Relaxed structures: Mn2Pd5Sb

One point defect at a time was put into Mn2Pd5Sb: Sb-on-Mn antisite; Pd vacancy (site 2 of 3); Sb vacancy. The perfect cell has 32 atoms. Its lattice was held, and the atoms relaxed.

Mn2Pd5Sb (Pbam), spin-polarized, relaxed in PBEsol:
{"group": "Pbam", "cell": {"a": 5.489, "b": 10.861, "c": 4.077}, "sites": [["Mn", "4g", 0.1949, 0.8609, 0], ["Pd", "2b", 0, 0, 0.5], ["Pd", "4g", 0.2117, 0.6171, 0], ["Pd", "4h", 0.0512, 0.2532, 0.5], ["Sb", "2d", 0, 0.5, 0.5]]}

A neutral Sb-on-Mn antisite in Mn2Pd5Sb (Pbam), 32-atom cell, spin-polarized, relaxed in PBEsol:
32
Lattice="-5.489 0 -4.0772 5.489 0 -4.0772 0 -10.861 0" pbc="T T T"
Pd 2.435 -8.195 -6.115
Pd -0.337 -8.058 -6.06
Sb -0.008 -5.41 -6.09
Pd 2.745 -5.436 -6.101
Pd 0.295 -2.756 -6.113
Pd -2.448 -2.715 -6.125
Sb -2.66 -0.076 -6.137
Pd 0.054 -0.007 -6.11
Pd -1.573 -9.619 -4.077
Pd 3.82 -9.577 -4.077
Mn 1.062 -9.363 -4.077
Sb -4.52 -9.258 -4.077
Mn -1.705 -6.925 -4.077
Mn 3.779 -6.927 -4.077
Pd 1.163 -6.696 -4.077
Pd -4.347 -6.576 -4.077
Pd -1.177 -4.152 -4.077
Pd 4.342 -4.177 -4.077
Mn -3.812 -3.902 -4.077
Mn 1.684 -3.932 -4.077
Mn -1.045 -1.515 -4.077
Mn 4.452 -1.547 -4.077
Pd -3.872 -1.282 -4.077
Pd 1.596 -1.3 -4.077
Pd -0.337 -8.058 -2.094
Sb -0.008 -5.41 -2.064
Pd 2.745 -5.436 -2.054
Pd 2.435 -8.195 -2.039
Pd 0.295 -2.756 -2.042
Pd -2.448 -2.715 -2.03
Sb -2.66 -0.076 -2.017
Pd 0.054 -0.007 -2.045

A neutral Pd vacancy (site 2 of 3) in Mn2Pd5Sb (Pbam), 32-atom cell, spin-polarized, relaxed in PBEsol:
31
Lattice="-5.489 0 -4.0772 5.489 0 -4.0772 0 -10.861 0" pbc="T T T"
Sb 0.084 -5.5 -6.225
Pd -0.01 -10.853 -6.113
Sb 2.725 -10.85 -6.115
Pd 2.41 -8.167 -6.1
Pd -0.342 -8.101 -6.089
Pd -2.717 -5.426 -6.127
Pd 0.307 -2.761 -6.116
Pd -2.433 -2.686 -6.103
Pd -1.64 -9.591 -4.077
Pd 3.898 -9.594 -4.077
Mn 1.03 -9.352 -4.077
Mn -4.462 -9.176 -4.077
Mn -1.841 -6.918 -4.077
Mn 3.817 -6.934 -4.077
Pd 1.126 -6.684 -4.077
Pd -1.055 -4.261 -4.077
Pd 4.372 -4.135 -4.077
Mn -3.746 -3.942 -4.077
Mn 1.7 -3.925 -4.077
Mn -1.049 -1.553 -4.077
Mn 4.429 -1.507 -4.077
Pd -3.9 -1.262 -4.077
Pd 1.601 -1.274 -4.077
Pd 2.41 -8.167 -2.055
Pd -0.342 -8.101 -2.065
Pd -2.433 -2.686 -2.052
Pd -0.01 -10.853 -2.041
Sb 2.725 -10.85 -2.039
Pd -2.717 -5.426 -2.027
Pd 0.307 -2.761 -2.039
Sb 0.084 -5.5 -1.93

A neutral Sb vacancy in Mn2Pd5Sb (Pbam), 32-atom cell, spin-polarized, relaxed in PBEsol:
{"group": "C2/m", "cell": {"a": 10.978, "b": 8.154, "c": 10.861, "beta": 90.0}, "sites": [["Mn", "8j", 0.0941, 0.2479, 0.1452], ["Mn", "8j", 0.1559, 0.2424, 0.6341], ["Pd", "2a", 0, 0, 0], ["Pd", "2b", 0, 0.5, 0], ["Pd", "4i", 0.0292, 0, 0.7407], ["Pd", "4i", 0.0298, 0.5, 0.744], ["Pd", "4i", 0.2201, 0, 0.2495], ["Pd", "4i", 0.2202, 0.5, 0.2481], ["Pd", "4i", 0.2492, 0.5, 0.5013], ["Pd", "8j", 0.0975, 0.2394, 0.3903], ["Pd", "8j", 0.1471, 0.25, 0.8822], ["Sb", "2d", 0, 0.5, 0.5], ["Sb", "4i", 0.2498, 0.5, 0.0003]]}
